Relaxed structures: SrAg2GaSn

Films of SrAg2GaSn with (010) faces were cut to different thicknesses. Each has the bulk's composition, and bare surfaces. Indices refer to the conventional cell of the ordered crystal (Imm2). On the tetragonal axes of the simpler crystal in which Ga and Ag aren't told apart, (010) is of the type {100}. The in-plane lattice was held at the bulk's, and all atoms relaxed.

SrAg2GaSn (Imm2), relaxed in r2SCAN+SOC:
{"group": "Imm2", "cell": {"a": 4.406, "b": 4.584, "c": 11.634}, "sites": [["Ag", "2a", 0, 0, 0.3905], ["Ag", "2b", 0, 0.5, 0.7312], ["Ga", "2a", 0, 0, 0.6103], ["Sn", "2b", 0, 0.5, 0.2523], ["Sr", "2a", 0, 0, 0.0006]]}

The (010) surface of SrAg2GaSn (Imm2), 4.5 Å film, relaxed in r2SCAN:
10
Lattice="4.41 0 0 0 11.63 0 0 0 15.2476" pbc="T T F"
Sn 0 2.91 6.441
Ag 2.205 10.356 6.393
Ga 2.205 1.329 6.492
Ag 0 8.629 6.582
Sr 2.205 5.676 6.769
Sr 0 11.491 8.479
Ag 2.205 2.814 8.666
Ga 0 7.144 8.755
Sn 2.205 8.725 8.807
Ag 0 4.541 8.855

The (010) surface of SrAg2GaSn (Imm2), 4.5 Å film, relaxed in PBEsol:
10
Lattice="4.3319 0 0 0 11.6696 0 0 0 15.2476" pbc="T T F"
Ag 2.166 10.399 6.401
Ga 2.166 1.302 6.47
Sn 0 2.926 6.484
Ag 0 8.667 6.651
Sr 2.166 5.704 6.785
Sr 0 11.539 8.462
Ag 2.166 2.832 8.596
Ag 0 4.564 8.847
Ga 0 7.137 8.777
Sn 2.166 8.761 8.764

The (010) surface of SrAg2GaSn (Imm2), 4.5 Å film, relaxed in r2SCAN+SOC:
10
Lattice="4.4061 0 0 0 11.6328 0 0 0 15.2476" pbc="T T F"
Sn 0 2.911 6.428
Ag 2.203 10.356 6.402
Ga 2.203 1.327 6.483
Ag 0 8.629 6.594
Sr 2.203 5.684 6.766
Sr 0 11.5 8.482
Ag 2.203 2.813 8.654
Ag 0 4.54 8.846
Ga 0 7.143 8.764
Sn 2.203 8.727 8.82

The (010) surface of SrAg2GaSn (Imm2), 6.7 Å film, relaxed in r2SCAN:
15
Lattice="4.41 0 0 0 11.63 0 0 0 17.4951" pbc="T T F"
Sn 0 2.998 6.147
Ga 2.205 1.458 6.419
Sr 2.205 5.646 6.497
Ag 2.205 10.479 6.593
Ag 0 8.61 6.767
Sr 0 0.143 8.748
Ag 2.205 2.67 8.748
Ag 0 4.273 8.748
Ga 0 6.826 8.748
Sn 2.205 8.589 8.748
Ag 0 8.61 10.729
Ag 2.205 10.479 10.902
Sr 2.205 5.646 10.998
Ga 2.205 1.458 11.076
Sn 0 2.998 11.348

The (010) surface of SrAg2GaSn (Imm2), 6.7 Å film, relaxed in PBEsol:
15
Lattice="4.3319 0 0 0 11.6696 0 0 0 17.4951" pbc="T T F"
Sn 0 3.026 6.228
Ga 2.166 1.407 6.454
Sr 2.166 5.707 6.545
Ag 2.166 10.499 6.612
Ag 0 8.65 6.809
Sr 0 0.104 8.748
Ag 2.166 2.673 8.748
Ag 0 4.32 8.748
Ga 0 6.847 8.748
Sn 2.166 8.637 8.748
Ag 0 8.65 10.687
Ag 2.166 10.499 10.883
Ga 2.166 1.407 11.041
Sr 2.166 5.707 10.95
Sn 0 3.026 11.267

The (010) surface of SrAg2GaSn (Imm2), 6.7 Å film, relaxed in r2SCAN+SOC:
15
Lattice="4.4061 0 0 0 11.6328 0 0 0 17.4951" pbc="T T F"
Sn 0 2.998 6.149
Ga 2.203 1.457 6.42
Sr 2.203 5.646 6.498
Ag 2.203 10.482 6.594
Ag 0 8.615 6.769
Sr 0 0.141 8.748
Ag 2.203 2.671 8.748
Ag 0 4.275 8.748
Ga 0 6.827 8.748
Sn 2.203 8.591 8.748
Ag 0 8.615 10.726
Ag 2.203 10.482 10.901
Sr 2.203 5.646 10.998
Ga 2.203 1.457 11.075
Sn 0 2.998 11.347

The (010) surface of SrAg2GaSn (Imm2), 9.0 Å film, relaxed in r2SCAN:
20
Lattice="4.41 0 0 0 11.63 0 0 0 19.7427" pbc="T T F"
Sn 0 2.996 6.333
Ga 2.205 1.46 6.386
Ag 2.205 10.491 6.401
Sr 2.205 5.643 6.612
Ag 0 8.655 6.714
Sr 0 0.046 8.585
Sn 2.205 8.664 8.617
Ag 2.205 2.659 8.773
Ag 0 4.412 8.812
Ga 0 6.958 8.821
Ga 2.205 1.143 10.922
Ag 2.205 10.227 10.931
Ag 0 8.474 10.969
Sn 0 2.849 11.126
Sr 2.205 5.861 11.158
Ag 2.205 2.84 13.028
Sr 0 11.458 13.13
Ag 0 4.676 13.341
Ga 0 7.275 13.356
Sn 2.205 8.811 13.409

The (010) surface of SrAg2GaSn (Imm2), 9.0 Å film, relaxed in PBEsol:
20
Lattice="4.3319 0 0 0 11.6696 0 0 0 19.7427" pbc="T T F"
Ga 2.166 1.359 6.416
Sn 0 3.008 6.437
Ag 2.166 10.459 6.437
Sr 2.166 5.746 6.684
Ag 0 8.659 6.791
Sr 0 0.006 8.598
Ag 2.166 2.698 8.714
Sn 2.166 8.726 8.712
Ag 0 4.495 8.812
Ga 0 7.005 8.903
Ga 2.166 1.17 10.839
Ag 2.166 10.33 10.93
Sn 0 2.891 11.031
Ag 0 8.533 11.028
Sr 2.166 5.841 11.145
Ag 2.166 2.824 12.952
Sr 0 11.581 13.059
Ag 0 4.624 13.305
Ga 0 7.193 13.327
Sn 2.166 8.843 13.305

The (010) surface of SrAg2GaSn (Imm2), 9.0 Å film, relaxed in r2SCAN+SOC:
20
Lattice="4.4061 0 0 0 11.6328 0 0 0 19.7427" pbc="T T F"
Sn 0 2.996 6.336
Ga 2.203 1.458 6.393
Ag 2.203 10.492 6.403
Sr 2.203 5.645 6.614
Ag 0 8.66 6.715
Sr 0 0.044 8.587
Sn 2.203 8.666 8.62
Ag 2.203 2.661 8.777
Ag 0 4.415 8.812
Ga 0 6.959 8.818
Ga 2.203 1.143 10.924
Ag 2.203 10.232 10.931
Ag 0 8.477 10.965
Sn 0 2.849 11.123
Sr 2.203 5.86 11.156
Ag 2.203 2.843 13.028
Sr 0 11.461 13.129
Ag 0 4.676 13.34
Ga 0 7.274 13.349
Sn 2.203 8.813 13.407
